Relaxed structures: ZrMoN2

In ZrMoN2, every Mo atom was replaced by Ti, Ru or W. Each began in the structure of ZrMoN2, and the atoms and the lattice relaxed within its symmetry.

ZrTiN2 (R-3m), held on the lattice of ZrMoN2, relaxed in PBEsol (VASP):
{"group": "R-3m", "cell": {"a": 3.164, "c": 14.91}, "sites": [["N", "6c", 0, 0, 0.2551], ["Ti", "3a", 0, 0, 0], ["Zr", "3b", 0, 0, 0.5]]}
